Relaxed structures: TaNbO5

In TaNbO5, every O atom was replaced by S or Se. Each began in the structure of TaNbO5, and the atoms and the lattice relaxed within its symmetry.

TaNbS5 (I4mm), unstable to distortion according to a learned potential, relaxed in PBEsol (Quantum ESPRESSO):
{"group": "I4mm", "cell": {"a": 6.433, "c": 11.351}, "sites": [["Nb", "2a", 0, 0, 0.201], ["S", "2a", 0, 0, 0.0004], ["S", "8c", 0.2491, 0.2491, 0.7494], ["Ta", "2a", 0, 0, 0.801]]}

TaNbSe5 (I4mm), unstable to distortion according to a learned potential, relaxed in PBEsol (Quantum ESPRESSO):
{"group": "I4mm", "cell": {"a": 6.762, "c": 11.891}, "sites": [["Nb", "2a", 0, 0, 0.2014], ["Se", "2a", 0, 0, 0.0003], ["Se", "8c", 0.249, 0.249, 0.7494], ["Ta", "2a", 0, 0, 0.8007]]}
